Relaxed structures: HfZrTa3NbC6

A uniaxial stress strained HfZrTa3NbC6 along [001]. Positive strain is tensile. Indices refer to the conventional cell of the ordered crystal (Cm). The atoms and the rest of the lattice relaxed, so that the only stress is the imposed one.

HfZrTa3NbC6 (Cm), relaxed in r2SCAN (VASP):
{"group": "Cm", "cell": {"a": 13.942, "b": 3.208, "c": 6.419, "beta": 103.29}, "sites": [["C", "2a", 0.1665, 0, 0.0795], ["C", "2a", 0.1682, 0, 0.5882], ["C", "2a", 0.3357, 0.5, 0.4178], ["C", "2a", 0.3358, 0.5, 0.9181], ["C", "2a", 0.4963, 0, 0.2437], ["C", "2a", 0.4977, 0, 0.7529], ["Hf", "2a", 0.1668, 0.5, 0.8329], ["Nb", "2a", 0.4998, 0.5, 0.5], ["Ta", "2a", 0.3334, 0, 0.6635], ["Ta", "2a", 0.334, 0, 0.1704], ["Ta", "2a", 0.4997, 0.5, 0.9992], ["Zr", "2a", 0.1659, 0.5, 0.3338]]}

HfZrTa3NbC6 (Cm), relaxed in PBEsol (GPAW):
{"group": "Cm", "cell": {"a": 13.86, "b": 3.188, "c": 6.377, "beta": 103.29}, "sites": [["C", "2a", 0.0024, 0.5, 0.2485], ["C", "2a", 0.0031, 0.5, 0.7545], ["C", "2a", 0.1642, 0, 0.0819], ["C", "2a", 0.1643, 0, 0.5823], ["C", "2a", 0.3323, 0.5, 0.4139], ["C", "2a", 0.3334, 0.5, 0.9188], ["Hf", "2a", 0.3334, 0, 0.1672], ["Nb", "2a", 0.0001, 0, 0.5001], ["Ta", "2a", 0.0001, 0, 0.0003], ["Ta", "2a", 0.1662, 0.5, 0.831], ["Ta", "2a", 0.1665, 0.5, 0.3353], ["Zr", "2a", 0.3338, 0, 0.6662]]}

HfZrTa3NbC6 (Cm), +0.75% uniaxial strain along [001], relaxed in r2SCAN (VASP):
{"group": "Cm", "cell": {"a": 13.934, "b": 3.201, "c": 6.467, "beta": 103.4}, "sites": [["C", "2a", 0.0023, 0.5, 0.2469], ["C", "2a", 0.0037, 0.5, 0.7567], ["C", "2a", 0.1641, 0, 0.0819], ["C", "2a", 0.1643, 0, 0.5822], ["C", "2a", 0.3318, 0.5, 0.4117], ["C", "2a", 0.3335, 0.5, 0.9206], ["Hf", "2a", 0.3331, 0, 0.167], ["Nb", "2a", 0.0001, 0, 0.4998], ["Ta", "2a", 0.0004, 0, 0.001], ["Ta", "2a", 0.1659, 0.5, 0.8291], ["Ta", "2a", 0.1666, 0.5, 0.337], ["Zr", "2a", 0.3342, 0, 0.6663]]}

HfZrTa3NbC6 (Cm), +0.75% uniaxial strain along [001], relaxed in PBEsol (GPAW):
{"group": "Cm", "cell": {"a": 13.855, "b": 3.179, "c": 6.425, "beta": 103.4}, "sites": [["C", "2a", 0.1666, 0, 0.0811], ["C", "2a", 0.1677, 0, 0.5862], ["C", "2a", 0.3357, 0.5, 0.4177], ["C", "2a", 0.3358, 0.5, 0.9181], ["C", "2a", 0.4969, 0, 0.2453], ["C", "2a", 0.4976, 0, 0.7517], ["Hf", "2a", 0.1666, 0.5, 0.8328], ["Nb", "2a", 0.4999, 0.5, 0.5], ["Ta", "2a", 0.3335, 0, 0.6644], ["Ta", "2a", 0.3338, 0, 0.1693], ["Ta", "2a", 0.4999, 0.5, 0.9996], ["Zr", "2a", 0.1661, 0.5, 0.3338]]}

HfZrTa3NbC6 (Cm), +1.5% uniaxial strain along [001], relaxed in r2SCAN (VASP):
{"group": "Cm", "cell": {"a": 13.926, "b": 3.194, "c": 6.516, "beta": 103.52}, "sites": [["C", "2a", 0.1665, 0, 0.0793], ["C", "2a", 0.1682, 0, 0.5884], ["C", "2a", 0.3357, 0.5, 0.4177], ["C", "2a", 0.3359, 0.5, 0.9182], ["C", "2a", 0.4963, 0, 0.243], ["C", "2a", 0.4977, 0, 0.7534], ["Hf", "2a", 0.167, 0.5, 0.8331], ["Nb", "2a", 0.5, 0.5, 0.5005], ["Ta", "2a", 0.3334, 0, 0.6624], ["Ta", "2a", 0.3341, 0, 0.1716], ["Ta", "2a", 0.4995, 0.5, 0.9987], ["Zr", "2a", 0.1658, 0.5, 0.3337]]}

HfZrTa3NbC6 (Cm), +1.5% uniaxial strain along [001], relaxed in PBEsol (GPAW):
{"group": "Cm", "cell": {"a": 13.849, "b": 3.172, "c": 6.473, "beta": 103.51}, "sites": [["C", "2a", 0.0024, 0.5, 0.2482], ["C", "2a", 0.0031, 0.5, 0.7549], ["C", "2a", 0.1642, 0, 0.0819], ["C", "2a", 0.1644, 0, 0.5823], ["C", "2a", 0.3324, 0.5, 0.4138], ["C", "2a", 0.3334, 0.5, 0.9189], ["Hf", "2a", 0.3333, 0, 0.1672], ["Nb", "2a", 0.0001, 0, 0.4999], ["Ta", "2a", 0.0001, 0, 0.0005], ["Ta", "2a", 0.1662, 0.5, 0.8304], ["Ta", "2a", 0.1665, 0.5, 0.3359], ["Zr", "2a", 0.3339, 0, 0.6663]]}

HfZrTa3NbC6 (Cm), +2.25% uniaxial strain along [001], relaxed in r2SCAN (VASP):
{"group": "Cm", "cell": {"a": 13.918, "b": 3.187, "c": 6.564, "beta": 103.63}, "sites": [["C", "2a", 0.1665, 0, 0.0792], ["C", "2a", 0.1682, 0, 0.5885], ["C", "2a", 0.3356, 0.5, 0.4177], ["C", "2a", 0.3359, 0.5, 0.9183], ["C", "2a", 0.4962, 0, 0.2427], ["C", "2a", 0.4977, 0, 0.7537], ["Hf", "2a", 0.1671, 0.5, 0.8332], ["Nb", "2a", 0.0001, 0, 0.501], ["Ta", "2a", 0.3333, 0, 0.6618], ["Ta", "2a", 0.3341, 0, 0.1722], ["Ta", "2a", 0.4994, 0.5, 0.9981], ["Zr", "2a", 0.1656, 0.5, 0.3336]]}

HfZrTa3NbC6 (Cm), +2.25% uniaxial strain along [001], relaxed in PBEsol (GPAW):
{"group": "Cm", "cell": {"a": 13.843, "b": 3.164, "c": 6.52, "beta": 103.62}, "sites": [["C", "2a", 0.1666, 0, 0.081], ["C", "2a", 0.1676, 0, 0.5863], ["C", "2a", 0.3356, 0.5, 0.4177], ["C", "2a", 0.3359, 0.5, 0.9182], ["C", "2a", 0.4969, 0, 0.2449], ["C", "2a", 0.4976, 0, 0.752], ["Hf", "2a", 0.1667, 0.5, 0.8329], ["Nb", "2a", 0.5, 0.5, 0.5003], ["Ta", "2a", 0.3334, 0, 0.6638], ["Ta", "2a", 0.3338, 0, 0.17], ["Ta", "2a", 0.4998, 0.5, 0.9993], ["Zr", "2a", 0.166, 0.5, 0.3337]]}

HfZrTa3NbC6 (Cm), +2.25% uniaxial strain along [001], other dimensions held, relaxed in r2SCAN (VASP):
{"group": "Cm", "cell": {"a": 13.958, "b": 3.208, "c": 6.564, "beta": 103.58}, "sites": [["C", "2a", 0.0023, 0.5, 0.2462], ["C", "2a", 0.0038, 0.5, 0.7575], ["C", "2a", 0.164, 0, 0.0817], ["C", "2a", 0.1644, 0, 0.5823], ["C", "2a", 0.3317, 0.5, 0.4114], ["C", "2a", 0.3335, 0.5, 0.9208], ["Hf", "2a", 0.3328, 0, 0.1668], ["Nb", "2a", 0.5, 0.5, 0.4991], ["Ta", "2a", 0.0007, 0, 0.0019], ["Ta", "2a", 0.1658, 0.5, 0.8273], ["Ta", "2a", 0.1667, 0.5, 0.3386], ["Zr", "2a", 0.3344, 0, 0.6664]]}

HfZrTa3NbC6 (Cm), +2.25% uniaxial strain along [001], other dimensions held, relaxed in PBEsol (GPAW):
{"group": "Cm", "cell": {"a": 13.877, "b": 3.188, "c": 6.52, "beta": 103.58}, "sites": [["C", "2a", 0.0024, 0.5, 0.2479], ["C", "2a", 0.0032, 0.5, 0.7552], ["C", "2a", 0.1641, 0, 0.0818], ["C", "2a", 0.1644, 0, 0.5823], ["C", "2a", 0.3323, 0.5, 0.4137], ["C", "2a", 0.3334, 0.5, 0.919], ["Hf", "2a", 0.3332, 0, 0.1671], ["Nb", "2a", 0.0001, 0, 0.4998], ["Ta", "2a", 0.0002, 0, 0.0007], ["Ta", "2a", 0.1662, 0.5, 0.8297], ["Ta", "2a", 0.1665, 0.5, 0.3365], ["Zr", "2a", 0.334, 0, 0.6663]]}
